Ba2MgRh (R3m)

This crystal was modelled from Ba2MgPd (R3m) by replacing Pd by Rh.

Method
The geometry is from r2SCAN (our DFT code, 500 eV cutoff) under symmetry constraints. Values from PBEsol (our DFT code) follow a separate relaxation.

Computing times, on virtual CPUs of a shared AMD EPYC server
Method | k-points | One run
r2SCAN (our DFT code) | 8×8×8 | 54 s on 1 CPU
PBEsol (our DFT code) | 8×8×8 | 25 s on 1 CPU
SCAN (VASP) | 8×8×8 | not given
HSE06 (our DFT code) | 7×7×7 | 47 s on 6 CPUs
One run is the wall time to compute the 4-atom cell from scratch, at fixed geometry with those k-points, plus any analysis of its bands, orbitals and charges, which differs between methods.

The plasma energy is the unscreened one, from the bands' slopes on the Fermi surface, which was sampled on a fine grid of its own, and not on the k-mesh. It is not the plasmon's energy, which is shifted by transitions between bands. Among metals that have been measured, Drude fits to optical data mostly come within 10% of such values for simple and noble metals. They are up to about 40% lower for transition metals and their compounds, and lower still for strongly correlated ones. The mean over directions is a root mean square. The product ρλ of resistivity and mean free path follows from the Fermi surface alone, which was sampled on a fine grid of its own, and not on the k-mesh. It assumes one mean free path λ for all electrons, and gives neither ρ nor λ by itself. The smaller it is, the less resistivity a thin film's or wire's surfaces add. As a guide to real films it is rough: among metals that have been measured, fits to resistivity against thickness match it for some, and are larger for most, at times tenfold. The mean over directions is a harmonic one.

Properties
Formation energy (eV/atom): r2SCAN gives −0.202, PBEsol gives −0.161
Volume per atom (Å³): r2SCAN gives 40.27, PBEsol gives 37.68
Drude plasma energy (mean over directions), in eV: r2SCAN gives 2.92, PBEsol gives 2.91
Resistivity times mean free path, ρλ (mean over directions), in 10⁻¹⁶ Ω m²: r2SCAN gives 22.0, PBEsol gives 20.5

It has no band gap in r2SCAN. It has none in HSE06 either. Local-orbital PBEsol in the program CP2K has no result, as it failed a test of convergence.

Stability
At 0 K, PBEsol finds almost no stiffness against one strain.

Structure
data_Ba2MgRh
_symmetry_space_group_name_H-M 'R3m'
_symmetry_Int_Tables_number 160
_cell_length_a 4.611
_cell_length_b 4.611
_cell_length_c 26.244
_cell_angle_alpha 90
_cell_angle_beta 90
_cell_angle_gamma 120
loop_
_atom_site_label
_atom_site_fract_x
_atom_site_fract_y
_atom_site_fract_z
Mg1 0 0 0.4218
Rh1 0 0 0.7555
Ba1 0 0 0.0058
Ba2 0 0 0.1711